Hexagonal BaBi from first principles

BaBi was modelled from BaSb (P-62m) by replacing Sb by Bi.

How was it computed?
Our DFT code relaxed the cell in r2SCAN, with our DFT code's soft PAW datasets, plane waves to 500 eV, Gaussian smearing of 0.02 eV. That geometry also served for the hybrid HSE06 (VASP). A copy was also relaxed with PBEsol (our DFT code) and the machine-learned potential PET-OMat-S.

Computing times, on virtual CPUs of a shared AMD EPYC server
Method | k-points | One run
r2SCAN (our DFT code) | 4×4×4 | 2.1 min on 1 CPU
PBEsol (our DFT code) | 4×4×4 | 63 s on 1 CPU
M05-2X (VASP) | 2×2×2 | not given
HSE06 (VASP) | 2×2×2 | not given
PET-OMat-S | n/a | under 1 s on 1 CPU
One run is the wall time to compute the 12-atom cell from scratch, at fixed geometry with those k-points, plus any analysis of its bands, orbitals and charges, which differs between methods.

Spin-orbit coupling is left out of the properties listed below, though the crystal holds Bi.

Where are the atoms?
data_BaBi
_symmetry_space_group_name_H-M 'P-62m'
_symmetry_Int_Tables_number 189
_cell_length_a 9.501
_cell_length_b 9.501
_cell_length_c 7.066
_cell_angle_alpha 90
_cell_angle_beta 90
_cell_angle_gamma 120
loop_
_atom_site_label
_atom_site_fract_x
_atom_site_fract_y
_atom_site_fract_z
Bi1 0 0 0.2836
Bi2 0.3333 0.6667 0.2204
Ba1 0 0.3189 0
Ba2 0 0.6531 0.5

What is known of its stability?
At 0 K, r2SCAN finds no imaginary vibration at the zone centre.

What does the calculation predict?
Property | r2SCAN | HSE06 | PBEsol | PET-OMat-S
Band gap (eV) | 0.07 | 0.30 | 0.00 | n/a
Formation energy (eV/atom) | −1.093 | n/a | −0.890 | −0.826
Volume per atom (Å³) | 46.03 | n/a | 43.89 | 46.71
Bulk modulus (GPa) | n/a | n/a | 28 | 22
Shear modulus (GPa) | n/a | n/a | 13 | 14
Debye temperature from elasticity (K) | n/a | n/a | 133 | 139
Highest TO phonon at Γ (cm⁻¹) | 116 | n/a | 108 | 99

M05-2X typically makes a semiconductor's gap 2.1 eV too wide. The hybrid M05-2X in the program VASP disagrees on the band gap, giving 2.57 eV. AK13 in the program VASP disagrees on the band gap, giving 0.66 eV.